Relaxed structures: In6SbAs2P3

The amount of Pb in In6SbAs2P3 was varied, by putting it in place of one In atom (next to 1 As and 3 P) in cells of 36 and 12 atoms. In each cell the atoms and the lattice relaxed.

In6SbAs2P3 (P31m), relaxed in LDA (Quantum ESPRESSO):
{"group": "P31m", "cell": {"a": 7.316, "c": 6.967}, "sites": [["As", "2b", "1/3", "2/3", 0.8723], ["In", "1a", 0, 0, 0.4742], ["In", "2b", "1/3", "2/3", 0.4958], ["In", "3c", 0, 0.3495, 0.0132], ["P", "3c", 0, 0.3379, 0.3762], ["Sb", "1a", 0, 0, 0.8718]]}

Pb substituting for In (next to 1 As and 3 P) in In6SbAs2P3 (P31m), 5.56% Pb, spin-polarized, relaxed in r2SCAN (our DFT code):
{"group": "R3", "cell": {"a": 12.935, "c": 21.231}, "sites": [["As", "3a", 0, 0, 0.1535], ["As", "3a", 0, 0, 0.48], ["As", "3a", 0, 0, 0.8193], ["As", "9b", 0.0011, 0.3337, 0.1537], ["In", "3a", 0, 0, 0.2794], ["In", "3a", 0, 0, 0.9452], ["In", "9b", 0.0004, 0.3352, 0.6124], ["In", "9b", 0.0006, 0.665, 0.6198], ["In", "9b", 0.1, 0.2163, 0.107], ["In", "9b", 0.1012, 0.2193, 0.4389], ["In", "9b", 0.1016, 0.219, 0.7757], ["P", "9b", 0.1011, 0.5483, 0.3217], ["P", "9b", 0.1075, 0.2201, 0.9858], ["P", "9b", 0.1085, 0.2215, 0.318], ["Pb", "3a", 0, 0, 0.6123], ["Sb", "9b", 0.0016, 0.6673, 0.1539]]}

Pb substituting for In (next to 1 As and 3 P) in In6SbAs2P3 (P31m), 5.56% Pb, spin-polarized, relaxed in PBE (our DFT code):
{"group": "R3", "cell": {"a": 13.074, "c": 21.45}, "sites": [["As", "3a", 0, 0, 0.1535], ["As", "3a", 0, 0, 0.4799], ["As", "3a", 0, 0, 0.8193], ["As", "9b", 0.0011, 0.3337, 0.1537], ["In", "3a", 0, 0, 0.2796], ["In", "3a", 0, 0, 0.9455], ["In", "9b", 0.0004, 0.3351, 0.6127], ["In", "9b", 0.0006, 0.665, 0.6198], ["In", "9b", 0.1001, 0.2164, 0.1069], ["In", "9b", 0.1015, 0.2195, 0.4388], ["In", "9b", 0.1017, 0.2189, 0.7756], ["P", "9b", 0.1017, 0.5486, 0.3216], ["P", "9b", 0.1076, 0.2201, 0.9858], ["P", "9b", 0.1086, 0.2215, 0.318], ["Pb", "3a", 0, 0, 0.6122], ["Sb", "9b", 0.0016, 0.6674, 0.1538]]}

Pb substituting for In (next to 1 As and 3 P) in In6SbAs2P3 (P31m), 5.56% Pb, spin-polarized, relaxed in r2SCAN+rVV10 (our DFT code):
{"group": "R3", "cell": {"a": 12.877, "c": 21.146}, "sites": [["As", "3a", 0, 0, 0.1536], ["As", "3a", 0, 0, 0.4801], ["As", "3a", 0, 0, 0.8193], ["As", "9b", 0.0011, 0.3337, 0.1538], ["In", "3a", 0, 0, 0.2794], ["In", "3a", 0, 0, 0.9451], ["In", "9b", 0.0003, 0.3351, 0.6124], ["In", "9b", 0.0005, 0.6649, 0.6198], ["In", "9b", 0.0999, 0.2162, 0.1069], ["In", "9b", 0.1011, 0.2193, 0.4389], ["In", "9b", 0.1016, 0.2189, 0.7756], ["P", "9b", 0.1012, 0.5483, 0.3216], ["P", "9b", 0.1075, 0.22, 0.9857], ["P", "9b", 0.1084, 0.2214, 0.318], ["Pb", "3a", 0, 0, 0.6123], ["Sb", "9b", 0.0017, 0.6674, 0.154]]}

Pb substituting for In (next to 1 As and 3 P) in In6SbAs2P3 (P31m), 16.7% Pb, spin-polarized, relaxed in r2SCAN (our DFT code):
12
Lattice="0 0 -7.1367 -3.7644 -6.5202 0 -7.5288 0 0" pbc="T T T"
As -2.51 -4.347 -6.392
Sb -6.274 -2.173 -6.203
As -2.51 0 -6.212
Pb -2.51 -4.347 -3.54
In -2.51 0 -3.55
In -6.274 -2.173 -3.386
P -5.159 -4.378 -2.644
P -1.213 -2.037 -2.644
P -4.922 -0.105 -2.644
In -8.699 -6.457 -0.085
In -5.007 -4.452 -0.085
In -1.352 -2.131 -0.085

Pb substituting for In (next to 1 As and 3 P) in In6SbAs2P3 (P31m), 16.7% Pb, spin-polarized, relaxed in PBE (our DFT code):
12
Lattice="0 0 -7.2224 -3.8012 -6.5838 0 -7.6024 0 0" pbc="T T T"
As -2.534 -4.389 -6.465
Sb -6.335 -2.195 -6.278
As -2.534 0 -6.286
Pb -2.534 -4.389 -3.584
In -2.534 0 -3.587
In -6.335 -2.195 -3.427
P -5.204 -4.42 -2.673
P -1.226 -2.061 -2.673
P -4.973 -0.102 -2.673
In -8.784 -6.522 -0.091
In -5.057 -4.494 -0.091
In -1.363 -2.152 -0.091

Pb substituting for In (next to 1 As and 3 P) in In6SbAs2P3 (P31m), 16.7% Pb, spin-polarized, relaxed in LDA (Quantum ESPRESSO):
12
Lattice="0 0 -7.0318 -3.7043 -6.416 0 -7.4086 0 0" pbc="T T T"
As -2.47 -4.277 -6.279
Sb -6.174 -2.139 -6.114
As -2.47 0 -6.122
Pb -2.47 -4.277 -3.482
In -2.47 0 -3.501
In -6.174 -2.139 -3.34
P -5.068 -4.308 -2.607
P -1.197 -2.012 -2.607
P -4.848 -0.096 -2.607
In -8.562 -6.353 -0.086
In -4.925 -4.379 -0.086
In -1.33 -2.1 -0.086

Pb substituting for In (next to 1 As and 3 P) in In6SbAs2P3 (P31m), 16.7% Pb, spin-polarized, relaxed in r2SCAN+rVV10 (our DFT code):
12
Lattice="0 0 -7.106 -3.7469 -6.4899 0 -7.4938 0 0" pbc="T T T"
As -2.498 -4.327 -6.359
Sb -6.245 -2.163 -6.176
As -2.498 0 -6.185
Pb -2.498 -4.327 -3.523
In -2.498 0 -3.537
In -6.245 -2.163 -3.372
P -5.134 -4.359 -2.634
P -1.208 -2.028 -2.634
P -4.899 -0.103 -2.634
In -8.659 -6.426 -0.085
In -4.982 -4.432 -0.085
In -1.347 -2.122 -0.085
